Computed properties of Ti4MoN5 (P-6m2)

Ti4MoN5 was derived from W4MoN5 (P-6m2; itself made from WN by substitution) by replacing W by Ti.

How was it computed?
Quantum ESPRESSO relaxed the cell in PBEsol, with GBRV 1.5 ultrasoft PBEsol pseudopotentials, cutoffs of 50 Ry for the orbitals and 400 Ry for the density, and Gaussian smearing of 0.1 eV. A copy was also relaxed with the machine-learned potential PET-OMat-S and LDA (VASP).

Computing times, on virtual CPUs of a shared server
Method | k-points | One run
PBEsol (Quantum ESPRESSO) | 14×14×3 | 3.8 min on 8 CPUs
LDA (VASP) | 14×14×3 | not given
r2SCAN (VASP) | 14×14×3 | not given
PET-OMat-S | n/a | under 1 s on 1 CPU
One run is the wall time to compute the 10-atom cell from scratch, at fixed geometry with those k-points, plus any analysis of its bands, orbitals and charges, which differs between methods.

The density of states is a broadened average over interpolated bands, and can be 20% or more from the value at the Fermi level itself.

Where are the atoms?
{"space_group": "P-6m2 (No. 187)", "abc_angstrom": [2.854, 2.854, 13.554], "angles": [90, 90, 120], "sites": [["N", "2i", 0.6667, 0.3333, 0.0984], ["N", "2i", 0.6667, 0.3333, 0.3018], ["N", "1f", 0.6667, 0.3333, 0.5], ["Mo", "1a", 0, 0, 0], ["Ti", "2g", 0, 0, 0.2054], ["Ti", "2g", 0, 0, 0.4014]]}

What does the calculation predict?
Method | Formation energy (eV/atom) | Volume per atom (Å³) | Bulk modulus (GPa) | Density of states at E_F (states/eV per atom)
PBEsol | −1.461 | 9.56 | n/a | 0.75
PET-OMat-S | −1.325 | 9.87 | 274 | n/a
LDA | −1.679 | 9.40 | n/a | 0.73

It has no band gap in PBEsol, and the states at the Fermi level are mainly Ti d.

What is known of its stability?
At 0 K, PET-OMat-S finds no imaginary vibration in a supercell of 40 atoms.